Trigonal LiGaTe2 from first principles

This crystal was derived from AgAlS2 (P3m1) by replacing S by Te, then replacing Ag by Li, then replacing Al by Ga.

Method
The geometry is from r2SCAN (our DFT code, 500 eV cutoff) under symmetry constraints. Single-point runs followed with the hybrid HSE06 (our DFT code). Values from PBEsol (GPAW) follow a separate relaxation.

Computing times, on virtual CPUs of a shared AMD EPYC server
Method | k-points | One run
r2SCAN (our DFT code) | 10×10×5 | 35 s on 1 CPU
r2SCAN (GPAW) | 10×10×5 | not given
PBEsol (GPAW) | 10×10×5 | not given
r2SCAN+rVV10 (VASP) | 10×10×5 | not given
TASK (VASP) | 10×10×5 | not given
HSE03 (our DFT code) | 6×6×3 | 42 s on 1 CPU
HSE06 (our DFT code) | 6×6×3 | 51 s on 1 CPU
One run is the wall time to compute the 4-atom cell from scratch, at fixed geometry with those k-points, plus any analysis of its bands, orbitals and charges, which differs between methods.

A machine-learned potential finds that this structure, once disturbed, distorts and gains at least 127 meV per atom. Spin-orbit coupling is left out of the properties listed below, though the crystal holds Te. The density of states is a broadened average over interpolated bands, and can be 20% or more from the value at the Fermi level itself.

Structure
data_LiGaTe2
_symmetry_space_group_name_H-M 'P3m1'
_symmetry_Int_Tables_number 156
_cell_length_a 4.09
_cell_length_b 4.09
_cell_length_c 7.466
_cell_angle_alpha 90
_cell_angle_beta 90
_cell_angle_gamma 120
loop_
_atom_site_label
_atom_site_fract_x
_atom_site_fract_y
_atom_site_fract_z
Ga1 0.3333 0.6667 0.4594
Te1 0 0 0.6539
Te2 0.6667 0.3333 0.227
Li1 0 0 0.0246

Properties
Property | r2SCAN | HSE06 | PBEsol
Band gap (eV) | 0.05 | 0.32 | 0.00
Formation energy (eV/atom) | −0.508 | n/a | −0.417
Volume per atom (Å³) | 27.04 | n/a | 26.30
Density of states at E_F (states/eV per atom) | n/a | n/a | 0.26
Highest phonon at Γ (cm⁻¹) | n/a | n/a | 339

Experiment
A sample of this composition has been made, with a cell that fits I-42d (Atuchin et al., 2018).

Stability
At 0 K, PBEsol finds no imaginary vibration at the zone centre, though the machine-learned potential PET-OMat-S finds a vibration that is very soft or unstable.